Relaxed structures: Ti2Sb

Films of Ti2Sb with (001) faces were cut to different thicknesses. Each has the bulk's composition, and bare surfaces. The in-plane lattice was held at the bulk's, and all atoms relaxed.

The (001) surface of Ti2Sb (I4/mmm), 7.4 Å film, relaxed in PBE (VASP):
6
Lattice="3.9213 0 0 0 3.9213 0 0 0 18.1023" pbc="T T F"
Ti 0 0 6.92
Sb 1.961 1.961 6.866
Ti 1.961 0 9.051
Ti 0 1.961 9.051
Ti 0 0 11.182
Sb 1.961 1.961 11.236

The (001) surface of Ti2Sb (I4/mmm), 14.8 Å film, relaxed in PBE (VASP):
12
Lattice="3.9213 0 0 0 3.9213 0 0 0 25.5065" pbc="T T F"
Sb 1.961 1.961 6.843
Ti 0 0 6.917
Ti 1.961 0 9.016
Ti 0 1.961 9.016
Sb 1.961 1.961 11.109
Ti 0 0 11.602
Ti 1.961 1.961 13.905
Sb 0 0 14.398
Ti 1.961 0 16.49
Ti 0 1.961 16.49
Ti 1.961 1.961 18.589
Sb 0 0 18.663

The (001) surface of Ti2Sb (I4/mmm), 22.2 Å film, relaxed in PBE (VASP):
18
Lattice="3.9213 0 0 0 3.9213 0 0 0 32.9107" pbc="T T F"
Sb 1.961 1.961 6.835
Ti 0 0 6.912
Ti 1.961 0 9.008
Ti 0 1.961 9.008
Sb 1.961 1.961 11.102
Ti 0 0 11.595
Ti 1.961 1.961 13.899
Sb 0 0 14.385
Ti 1.961 0 16.455
Ti 0 1.961 16.455
Sb 0 0 18.525
Ti 1.961 1.961 19.011
Ti 0 0 21.316
Sb 1.961 1.961 21.809
Ti 1.961 0 23.902
Ti 0 1.961 23.902
Ti 0 0 25.999
Sb 1.961 1.961 26.076
